Crystal record: SrMg5Se6 (C2/m)

SrMg5Se6 was built from SrCa5Te6 (C2/m) by replacing Ca by Mg, then replacing Te by Se.

The geometry is from HSE06 (VASP, 450 eV cutoff) under symmetry constraints. Single-point runs followed with G0W0@HSE06 (VASP). Values from r2SCAN (VASP) follow a separate relaxation.

Computing times, on virtual CPUs of a shared Intel Xeon server
Method | k-points | One run
HSE06 (VASP) | 3×3×3 | not given
r2SCAN (VASP) | 4×4×4 | not given
GLLB-SC (GPAW) | 4×4×4 | 2 min on 2 CPUs
TASK (GPAW) | 4×4×4 | 3.6 min on 8 CPUs
M11 (VASP) | 3×3×2 | not given
G0W0@HSE06 (VASP) | 2×2×2 | not given
evGW0@r2SCAN (VASP) | 2×2×2 | not given
G0W0+BSE (VASP) | 5×5×5 | not given
One run is the wall time to compute the 12-atom cell from scratch, at fixed geometry with those k-points, plus any analysis of its bands, orbitals and charges, which differs between methods. Semilocal runs correct the energies, forces and stresses of HSE06 (VASP) for a coarse k-mesh, and a single run's time leaves them out. The time of a method with +BSE in its name includes its semilocal bands and screening, but not the run whose gap it borrows.

The G0W0@HSE06 gap is rough, as its basis and k-mesh aren't fully converged. The HSE06 k-mesh is coarse, which can put its gap about 0.05 eV off.

The crystal is monoclinic (C2/m). Its primitive cell in extended XYZ format, in Å:
12
Lattice="3.4345 -5.9589 0.0012 3.4345 5.9589 0.0012 -2.2887 0 6.4646" pbc="T T T"
Mg 2.29 0 3.233
Mg 3.435 -2.017 0.001
Mg 3.435 2.017 0.001
Mg 2.29 -3.987 3.233
Mg 2.29 3.987 3.233
Sr 0 0 0
Se 0.138 0 4.735
Se 4.442 0 1.732
Se 3.344 -2.119 4.797
Se 1.237 2.119 1.67
Se 1.237 -2.119 1.67
Se 3.344 2.119 4.797

Sr has 6 Se at 2.97 to 2.98 Å; Mg has 6 Se at 2.62 to 2.85 Å.

Band gap (eV): HSE06 gives 3.08, G0W0@HSE06 gives 3.65, r2SCAN gives 2.84
Formation energy (eV/atom): HSE06 gives −1.505, r2SCAN gives −1.567
Volume per atom (Å³): HSE06 gives 22.05, r2SCAN gives 22.16
Harmonic-mean electron mass (m_e): r2SCAN gives 0.388
Harmonic-mean hole mass (m_e): r2SCAN gives 0.42

In HSE06 the valence edge is mainly Se p. The self-consistent evGW0@r2SCAN in the program VASP gives a band gap of 3.66 eV. M11 typically makes a semiconductor's gap 4.2 eV too wide. The hybrid M11 in the program VASP disagrees on the band gap, giving 7.90 eV. Excitons were added by the Bethe-Salpeter equation (G0W0+BSE, in VASP), on r2SCAN bands moved rigidly to the gap of G0W0@HSE06. The equation's k-mesh and limited bands can put its refractive index 5% off, or 10% near the absorption edge. Too narrow a borrowed gap puts the excitons too low by as much, and an index too high. In G0W0+BSE, the mean refractive index at 589 nm is 2.57.

At 0 K, the machine-learned potential PET-OMAD-S+D3(BJ) finds no imaginary vibration at the zone centre.